Computed properties of Rb3SiH7 (P4/mbm)

Rb3SiH7 was modelled from K3SiF7 (P4/mbm) by replacing F by H, then replacing K by Rb.

Method
r2SCAN: meta-GGA DFT (VASP), gave the structure
HSE06@PBE: hybrid DFT (GPAW), at the r2SCAN geometry
PBEsol: plane-wave DFT (GPAW), relaxed for itself

Computing times, on virtual CPUs of a shared Intel Xeon server
Method | k-points | One run
r2SCAN (VASP) | 3×3×4 | not given
r2SCAN (GPAW) | 3×3×4 | 2.6 min on 2 CPUs
PBEsol (GPAW) | 3×3×4 | 1.7 min on 2 CPUs
rSCAN (Quantum ESPRESSO) | 3×3×4 | not given
HSE06@PBE (GPAW) | 2×2×3 | 2.3 min on 2 CPUs
One run is the wall time to compute the 22-atom cell from scratch, at fixed geometry with those k-points, plus any analysis of its bands, orbitals and charges, which differs between methods.

Structure
The crystal is tetragonal (P4/mbm). Its primitive cell in fractional coordinates:
a, b, c = 7.771, 7.771, 5.771 Å; α, β, γ = 90°, 90°, 90°
H 0.8969 0.3969 0.8011
H 0.1031 0.6031 0.8011
H 0.6031 0.8969 0.8011
H 0.3969 0.1031 0.8011
H 0.8969 0.3969 0.1989
H 0.3969 0.1031 0.1989
H 0.6031 0.8969 0.1989
H 0.1031 0.6031 0.1989
H 0 0 0.5
H 0.5 0.5 0.5
H 0.3544 0.8544 0
H 0.8544 0.6456 0
H 0.1456 0.3544 0
H 0.6456 0.1456 0
Si 0 0.5 0
Si 0.5 0 0
Rb 0.6784 0.1784 0.5
Rb 0.1784 0.3216 0.5
Rb 0.8216 0.6784 0.5
Rb 0.3216 0.8216 0.5
Rb 0.5 0.5 0
Rb 0 0 0

Properties
Method | Band gap (eV) | Formation energy (eV/atom) | Volume per atom (Å³) | Harmonic-mean electron mass (m_e)
r2SCAN | 3.25 | −0.249 | 15.84 | 0.682
HSE06@PBE | 3.82 | n/a | n/a | n/a
PBEsol | 2.58 | −0.209 | 15.19 | 0.672

In r2SCAN the gap is indirect; the valence edge is mainly H s and Rb p.

Stability
At 0 K, the machine-learned potential PET-MAD-S 1.6 finds no imaginary vibration in a supercell of 44 atoms.